Relaxed structures: ScIn2AlN4

The Sc and In atoms of ScIn2AlN4 were arranged in different patterns on the sites that they share. All patterns used one cell of 16 atoms with 6 of these sites, and the atoms and the lattice relaxed.

ScIn2AlN4 (Pmm2), relaxed in PBE:
{"group": "Pmm2", "cell": {"a": 3.178, "b": 4.556, "c": 6.399}, "sites": [["Al", "1a", 0, 0, 0.0051], ["In", "1a", 0, 0, 0.4962], ["In", "1d", 0.5, 0.5, 0.7578], ["N", "1b", 0, 0.5, 0.0107], ["N", "1b", 0, 0.5, 0.4929], ["N", "1c", 0.5, 0, 0.2188], ["N", "1c", 0.5, 0, 0.7797], ["Sc", "1d", 0.5, 0.5, 0.2389]]}
